Relaxed structures: Ba2IrPt3Ge4

One point defect at a time was put into Ba2IrPt3Ge4: Pt vacancy (4-fold site); Ba interstitial; Pt interstitial. The perfect cell has 30 atoms. Its lattice was held, and the atoms relaxed.

Ba2IrPt3Ge4 (P-4m2), relaxed in r2SCAN:
{"group": "P-4m2", "cell": {"a": 4.416, "c": 10.614}, "sites": [["Ba", "2g", 0, 0.5, 0.7451], ["Ge", "1c", 0.5, 0.5, 0.5], ["Ge", "1d", 0, 0, 0.5], ["Ge", "2g", 0, 0.5, 0.1202], ["Ir", "1a", 0, 0, 0], ["Pt", "1b", 0.5, 0.5, 0], ["Pt", "2g", 0, 0.5, 0.3814]]}

Ba2IrPt3Ge4 (P-4m2), relaxed in PBEsol:
{"group": "P-4m2", "cell": {"a": 4.368, "c": 10.483}, "sites": [["Ba", "2g", 0, 0.5, 0.745], ["Ge", "1c", 0.5, 0.5, 0.5], ["Ge", "1d", 0, 0, 0.5], ["Ge", "2g", 0, 0.5, 0.1249], ["Ir", "1a", 0, 0, 0], ["Pt", "1b", 0.5, 0.5, 0], ["Pt", "2g", 0, 0.5, 0.376]]}

A neutral Pt vacancy (4-fold site) in Ba2IrPt3Ge4 (P-4m2), 30-atom cell, relaxed in r2SCAN:
{"group": "C222", "cell": {"a": 6.245, "b": 18.735, "c": 10.614}, "sites": [["Ba", "4k", 0.25, 0.25, 0.7453], ["Ba", "8l", 0.2482, 0.0809, 0.2506], ["Ge", "2c", 0, 0.5, 0.5], ["Ge", "2d", 0, 0, 0.5], ["Ge", "4h", 0, 0.1673, 0.5], ["Ge", "4h", 0, 0.3319, 0.5], ["Ge", "4k", 0.25, 0.25, 0.1237], ["Ge", "8l", 0.2332, 0.4177, 0.9], ["Ir", "2a", 0, 0, 0], ["Ir", "4g", 0, 0.3266, 0], ["Pt", "4g", 0, 0.1646, 0], ["Pt", "4k", 0.25, 0.25, 0.3795], ["Pt", "8l", 0.2492, 0.4163, 0.6125]]}

A neutral Pt vacancy (4-fold site) in Ba2IrPt3Ge4 (P-4m2), 30-atom cell, relaxed in PBEsol:
{"group": "C222", "cell": {"a": 6.178, "b": 18.534, "c": 10.483}, "sites": [["Ba", "4k", 0.25, 0.25, 0.7428], ["Ba", "8l", 0.2476, 0.0818, 0.2486], ["Ge", "2c", 0, 0.5, 0.5], ["Ge", "2d", 0, 0, 0.5], ["Ge", "4h", 0, 0.1642, 0.5], ["Ge", "4h", 0, 0.3351, 0.5], ["Ge", "4k", 0.25, 0.25, 0.129], ["Ge", "8l", 0.2357, 0.4173, 0.8918], ["Ir", "2a", 0, 0, 0], ["Ir", "4g", 0, 0.3268, 0], ["Pt", "4g", 0, 0.1661, 0], ["Pt", "4k", 0.25, 0.25, 0.3794], ["Pt", "8l", 0.2487, 0.4178, 0.627]]}

A neutral Ba interstitial in Ba2IrPt3Ge4 (P-4m2), 30-atom cell, relaxed in r2SCAN:
31
Lattice="4.4159 4.4159 0 -8.8318 4.4159 0 0 0 10.6144" pbc="T T T"
Ir -4.439 4.444 0.014
Pt -2.004 6.521 0.052
Ge 2.757 4.444 0.281
Ge -2.225 4.42 1.297
Ge -6.468 4.421 1.416
Ba 0.891 3.822 2.404
Ba -4.373 6.619 2.694
Ba -0.513 1.274 2.765
Ba -4.418 2.404 2.782
Pt -2.089 4.389 3.871
Pt -6.6 4.422 3.976
Pt 2.262 4.438 4.82
Ge -2.187 6.569 5.242
Ge -4.325 4.435 5.267
Ge -2.195 2.425 5.44
Ge -6.656 6.442 5.394
Ge -8.596 4.313 5.528
Ge -0.163 4.384 5.471
Pt -4.453 2.251 6.589
Pt -4.333 6.51 6.636
Pt -0.001 2.15 6.706
Ba 2.188 4.337 7.849
Ba -6.496 4.34 7.891
Ba -2.178 4.416 8.025
Ge -4.411 2.217 9.263
Ge -4.378 6.518 9.301
Ge -0.079 2.025 9.352
Ir -8.207 4.204 10.357
Ir 0.026 4.341 10.397
Pt -6.665 6.508 10.534
Pt -2.406 2.341 10.61

A neutral Ba interstitial in Ba2IrPt3Ge4 (P-4m2), 30-atom cell, relaxed in PBEsol:
31
Lattice="4.3684 4.3684 0 -8.7369 4.3684 0 0 0 10.4827" pbc="T T T"
Ir -4.386 4.393 0.01
Pt -1.989 6.462 0.043
Ge 2.674 4.405 0.259
Ge -2.195 4.391 1.315
Ge -6.396 4.356 1.421
Ba 0.88 3.744 2.398
Ba -0.515 1.238 2.7
Ba -4.348 2.355 2.744
Ba -4.335 6.554 2.66
Pt -2.063 4.35 3.818
Pt -6.519 4.373 3.913
Pt 2.249 4.401 4.749
Ge -4.281 4.384 5.195
Ge -2.158 6.506 5.179
Ge -6.571 6.375 5.338
Ge -2.169 2.406 5.379
Ge -0.152 4.347 5.415
Ge -8.492 4.27 5.461
Pt -4.399 2.231 6.541
Pt 0.001 2.126 6.643
Pt -4.29 6.441 6.579
Ba 2.163 4.287 7.747
Ba -6.431 4.295 7.799
Ba -2.151 4.377 7.919
Ge -4.36 2.194 9.106
Ge -4.332 6.443 9.144
Ge -0.097 2.001 9.219
Ir -8.141 4.153 10.235
Ir 0.027 4.296 10.281
Pt -6.583 6.416 10.403
Pt -2.374 2.351 10.471

A neutral Pt interstitial in Ba2IrPt3Ge4 (P-4m2), 30-atom cell, relaxed in r2SCAN:
31
Lattice="4.4159 4.4159 0 -8.8318 4.4159 0 0 0 10.6144" pbc="T T T"
Pt -2.063 6.651 0.021
Ge 2.399 4.693 0.713
Ge -6.604 4.403 1.349
Ge -2.2 4.559 1.295
Ba 0.346 2.856 2.631
Ba -4.227 2.186 2.691
Pt 3.839 4.67 2.685
Ba -4.386 6.378 2.704
Pt -6.697 4.45 3.894
Pt -2.18 4.471 4.042
Pt 2.055 4.49 4.623
Ge -2.156 6.705 5.249
Ge 0.073 0.101 5.285
Ge -4.489 4.386 5.255
Ge -2.203 2.403 5.422
Ge -6.681 6.53 5.397
Ge -0.178 4.48 5.553
Pt -4.397 6.639 6.424
Pt -0.051 2.207 6.715
Pt -4.458 2.312 6.67
Ba -6.628 4.438 7.922
Ba 2.213 4.408 7.932
Ba -2.281 4.544 7.939
Ge -4.416 2.271 9.292
Ge -4.349 6.637 9.293
Ge -0.055 2.119 9.416
Pt -2.296 2.616 10.462
Ir 0.044 4.428 10.556
Ir -4.479 4.535 10.61
Pt -6.593 6.637 10.55
Ir -4.179 8.69 10.568

A neutral Pt interstitial in Ba2IrPt3Ge4 (P-4m2), 30-atom cell, relaxed in PBEsol:
31
Lattice="4.3684 4.3684 0 -8.7369 4.3684 0 0 0 10.4827" pbc="T T T"
Pt -2.078 6.567 0.008
Ge 2.36 4.641 0.722
Ge -2.183 4.511 1.338
Ge -6.543 4.341 1.355
Pt -0.506 0.259 2.641
Ba 0.356 2.839 2.585
Ba -4.2 2.168 2.663
Ba -4.369 6.303 2.677
Pt -6.625 4.393 3.852
Pt -2.157 4.425 3.935
Pt 2.045 4.437 4.518
Ge -4.428 4.351 5.198
Ge -2.152 6.618 5.196
Ge 0.067 0.087 5.254
Ge -2.17 2.376 5.34
Ge -6.6 6.466 5.343
Ge -0.173 4.427 5.473
Pt -4.351 6.567 6.442
Pt -4.397 2.282 6.601
Pt -0.048 2.186 6.672
Ba -6.548 4.387 7.817
Ba 2.169 4.376 7.84
Ba -2.24 4.478 7.841
Ge -4.307 6.57 9.081
Ge -4.382 2.258 9.152
Ge -0.047 2.105 9.27
Pt -2.276 2.589 10.347
Ir 0.017 4.399 10.425
Pt -6.495 6.549 10.414
Ir -4.135 8.598 10.41
Ir -4.422 4.5 10.471
